Crystal record: HgBe3S2Se2 (Pmm2)

HgBe3S2Se2 was derived from HgZn3S2Se2 (Pmm2; itself made from Zn2SSe by substitution) by replacing Zn by Be.

Method
VASP relaxed the cell in r2SCAN, with PBE PAW potentials (Be, S, Se, Hg), a 450 eV cutoff, Gaussian smearing of 0.02 eV. That geometry also served for the hybrid HSE06@PBE (GPAW). A copy was also relaxed with PBEsol (VASP).

Computing times, on virtual CPUs of a shared Intel Xeon server
Method | k-points | One run
r2SCAN (VASP) | 7×7×3 | not given
r2SCAN (GPAW) | 7×7×3 | 92 s on 8 CPUs
PBEsol (VASP) | 7×7×3 | not given
r2SCAN+D3(BJ) (VASP) | 7×7×3 | not given
HSE06@PBE (GPAW) | 4×4×2 | 1.8 min on 2 CPUs
One run is the wall time to compute the 8-atom cell from scratch, at fixed geometry with those k-points, plus any analysis of its bands, orbitals and charges, which differs between methods.

Spin-orbit coupling is left out of the properties listed below, though the crystal holds Hg. The formation energy's elemental references include the S8 molecule.

Structure
The crystal is orthorhombic (Pmm2). Its primitive cell in fractional coordinates:
a, b, c = 3.651, 3.685, 10.913 Å; α, β, γ = 90°, 90°, 90°
S 0.5 0.5 0.0426
S 0.5 0.5 0.4866
Be 0 0.5 0.5935
Be 0 0.5 0.1443
Be 0.5 0 0.381
Se 0 0 0.7077
Se 0 0 0.2627
Hg 0.5 0 0.8816

Be has 2 S at 2.14 to 2.17 and 2 Se at 2.22 to 2.25 Å; Hg has 2 S at 2.55 and 2 Se at 2.63 Å.

Stability
At 0 K, PBEsol finds no imaginary vibration at the zone centre.

Properties
Property | r2SCAN | HSE06@PBE | PBEsol
Band gap (eV) | 1.83 | 2.36 | 1.44
Formation energy (eV/atom) | −0.795 | n/a | −0.690
Volume per atom (Å³) | 18.35 | n/a | 17.98
Bulk modulus (GPa) | n/a | n/a | 78
Harmonic-mean electron mass (m_e) | 0.297 | n/a | 0.253
Shear modulus (GPa) | n/a | n/a | 40

In r2SCAN the gap is nearly direct; the valence edge is mainly Se p.